Relaxed structures: In3Ga2AsSb4

Biaxial strain was applied to In3Ga2AsSb4 in the (0001) plane. Positive strain is tensile. Indices refer to the conventional cell of the ordered crystal (R3m). The atoms and the rest of the lattice relaxed, so that the only stress is the imposed one.

In3Ga2AsSb4 (R3m), relaxed in vdW-DF-cx (SIESTA):
{"group": "R3m", "cell": {"a": 4.487, "c": 55.099}, "sites": [["As", "3a", 0, 0, 0.2526], ["Ga", "3a", 0, 0, 0.3992], ["Ga", "3a", 0, 0, 0.5979], ["In", "3a", 0, 0, 0.2042], ["In", "3a", 0, 0, 0.8003], ["In", "3a", 0, 0, 0.999], ["Sb", "3a", 0, 0, 0.0506], ["Sb", "3a", 0, 0, 0.4478], ["Sb", "3a", 0, 0, 0.6466], ["Sb", "3a", 0, 0, 0.8516]]}

In3Ga2AsSb4 (R3m), -0.8% biaxial strain in the (0001) plane, relaxed in PBEsol (VASP):
{"group": "R3m", "cell": {"a": 4.405, "c": 54.787}, "sites": [["As", "3a", 0, 0, 0.2527], ["Ga", "3a", 0, 0, 0.3993], ["Ga", "3a", 0, 0, 0.598], ["In", "3a", 0, 0, 0.2046], ["In", "3a", 0, 0, 0.8005], ["In", "3a", 0, 0, 0.9992], ["Sb", "3a", 0, 0, 0.0505], ["Sb", "3a", 0, 0, 0.4475], ["Sb", "3a", 0, 0, 0.6464], ["Sb", "3a", 0, 0, 0.8515]]}

In3Ga2AsSb4 (R3m), -0.8% biaxial strain in the (0001) plane, relaxed in vdW-DF-cx (SIESTA):
{"group": "R3m", "cell": {"a": 4.451, "c": 55.365}, "sites": [["As", "3a", 0, 0, 0.2526], ["Ga", "3a", 0, 0, 0.3993], ["Ga", "3a", 0, 0, 0.598], ["In", "3a", 0, 0, 0.2044], ["In", "3a", 0, 0, 0.8005], ["In", "3a", 0, 0, 0.9992], ["Sb", "3a", 0, 0, 0.0505], ["Sb", "3a", 0, 0, 0.4476], ["Sb", "3a", 0, 0, 0.6465], ["Sb", "3a", 0, 0, 0.8515]]}

In3Ga2AsSb4 (R3m), -1.6% biaxial strain in the (0001) plane, relaxed in PBEsol (VASP):
{"group": "R3m", "cell": {"a": 4.369, "c": 55.055}, "sites": [["As", "3a", 0, 0, 0.7474], ["Ga", "3a", 0, 0, 0.402], ["Ga", "3a", 0, 0, 0.6006], ["In", "3a", 0, 0, 0.0007], ["In", "3a", 0, 0, 0.1994], ["In", "3a", 0, 0, 0.7952], ["Sb", "3a", 0, 0, 0.1486], ["Sb", "3a", 0, 0, 0.3538], ["Sb", "3a", 0, 0, 0.5527], ["Sb", "3a", 0, 0, 0.9496]]}

In3Ga2AsSb4 (R3m), -1.6% biaxial strain in the (0001) plane, relaxed in vdW-DF-cx (SIESTA):
{"group": "R3m", "cell": {"a": 4.415, "c": 55.632}, "sites": [["As", "3a", 0, 0, 0.2525], ["Ga", "3a", 0, 0, 0.3994], ["Ga", "3a", 0, 0, 0.5981], ["In", "3a", 0, 0, 0.2046], ["In", "3a", 0, 0, 0.8006], ["In", "3a", 0, 0, 0.9994], ["Sb", "3a", 0, 0, 0.0504], ["Sb", "3a", 0, 0, 0.4474], ["Sb", "3a", 0, 0, 0.6463], ["Sb", "3a", 0, 0, 0.8513]]}

In3Ga2AsSb4 (R3m), -2.4% biaxial strain in the (0001) plane, relaxed in PBEsol (VASP):
{"group": "R3m", "cell": {"a": 4.334, "c": 55.342}, "sites": [["As", "3a", 0, 0, 0.2525], ["Ga", "3a", 0, 0, 0.3995], ["Ga", "3a", 0, 0, 0.5981], ["In", "3a", 0, 0, 0.205], ["In", "3a", 0, 0, 0.8008], ["In", "3a", 0, 0, 0.9995], ["Sb", "3a", 0, 0, 0.0503], ["Sb", "3a", 0, 0, 0.4471], ["Sb", "3a", 0, 0, 0.646], ["Sb", "3a", 0, 0, 0.8512]]}

In3Ga2AsSb4 (R3m), -2.4% biaxial strain in the (0001) plane, relaxed in vdW-DF-cx (SIESTA):
{"group": "R3m", "cell": {"a": 4.379, "c": 55.906}, "sites": [["As", "3a", 0, 0, 0.2524], ["Ga", "3a", 0, 0, 0.3995], ["Ga", "3a", 0, 0, 0.5982], ["In", "3a", 0, 0, 0.2048], ["In", "3a", 0, 0, 0.8008], ["In", "3a", 0, 0, 0.9995], ["Sb", "3a", 0, 0, 0.0503], ["Sb", "3a", 0, 0, 0.4472], ["Sb", "3a", 0, 0, 0.6461], ["Sb", "3a", 0, 0, 0.8512]]}

In3Ga2AsSb4 (R3m), -2.4% biaxial strain in the (0001) plane, other dimensions held, relaxed in PBEsol (VASP):
{"group": "R3m", "cell": {"a": 4.334, "c": 54.529}, "sites": [["As", "3a", 0, 0, 0.2528], ["Ga", "3a", 0, 0, 0.3993], ["Ga", "3a", 0, 0, 0.5979], ["In", "3a", 0, 0, 0.2049], ["In", "3a", 0, 0, 0.8007], ["In", "3a", 0, 0, 0.9994], ["Sb", "3a", 0, 0, 0.0504], ["Sb", "3a", 0, 0, 0.4472], ["Sb", "3a", 0, 0, 0.6461], ["Sb", "3a", 0, 0, 0.8514]]}

In3Ga2AsSb4 (R3m), -2.4% biaxial strain in the (0001) plane, other dimensions held, relaxed in vdW-DF-cx (SIESTA):
{"group": "R3m", "cell": {"a": 4.379, "c": 55.096}, "sites": [["As", "3a", 0, 0, 0.2527], ["Ga", "3a", 0, 0, 0.3993], ["Ga", "3a", 0, 0, 0.598], ["In", "3a", 0, 0, 0.2047], ["In", "3a", 0, 0, 0.8007], ["In", "3a", 0, 0, 0.9994], ["Sb", "3a", 0, 0, 0.0504], ["Sb", "3a", 0, 0, 0.4474], ["Sb", "3a", 0, 0, 0.6462], ["Sb", "3a", 0, 0, 0.8514]]}
